Tetragonal MgRh4In3 from first principles

The starting structure is a calculated one from the Alexandria database (agm005967367).

Method
The geometry is from r2SCAN (our DFT code, 500 eV cutoff) under symmetry constraints. Values from PBEsol (our DFT code), the machine-learned potential SevenNet-0 and the hybrid HSE06 (our DFT code) follow a separate relaxation.

Computing times, on virtual CPUs of a shared AMD EPYC server
Method | k-points | One run
r2SCAN (our DFT code) | 9×9×9 | 60 s on 1 CPU
r2SCAN (VASP) | 9×9×9 | not given
PBEsol (our DFT code) | 9×9×9 | 38 s on 1 CPU
MVS (VASP) | 9×9×9 | not given
r2SCAN+SOC (our DFT code) | 9×9×9 | 76 s on 2 CPUs
HSE06 (our DFT code) | 9×9×9 | 34 s on 16 CPUs
SevenNet-0 | n/a | under 1 s on 1 CPU
One run is the wall time to compute the 8-atom cell from scratch, at fixed geometry with those k-points, plus any analysis of its bands, orbitals and charges, which differs between methods.

HSE06 tends to make a metal's bands too wide and its moments too large, so a GGA is often nearer to measurement. The density of states is a broadened average over interpolated bands, and can be 20% or more from the value at the Fermi level itself. The k-mesh alone can make changes of about 3% in the density of states, so its trend here is hardly resolved.

Structure
{"space_group": "I4/mmm (No. 139)", "abc_angstrom": [4.491, 4.491, 12.696], "angles": [90, 90, 90], "sites": [["Mg", "2a", 0, 0, 0], ["Rh", "8g", 0, 0.5, 0.1249], ["In", "2b", 0, 0, 0.5], ["In", "4e", 0, 0, 0.2475]]}

Stability
At 0 K, PBEsol finds no imaginary vibration at the zone centre.

Properties
Property | Method and value
Formation energy (eV/atom) | r2SCAN gives −0.587, PBEsol gives −0.503, SevenNet-0 gives −0.520, HSE06 gives −0.743
Bulk modulus (GPa) | PBEsol gives 165, SevenNet-0 gives 151, HSE06 gives 163
Density of states within 0.4 eV of E_F (states/eV per atom) | r2SCAN gives 0.24, PBEsol gives 0.26, HSE06 gives 0.16
Shear modulus (GPa) | PBEsol gives 80, SevenNet-0 gives 41, HSE06 gives 86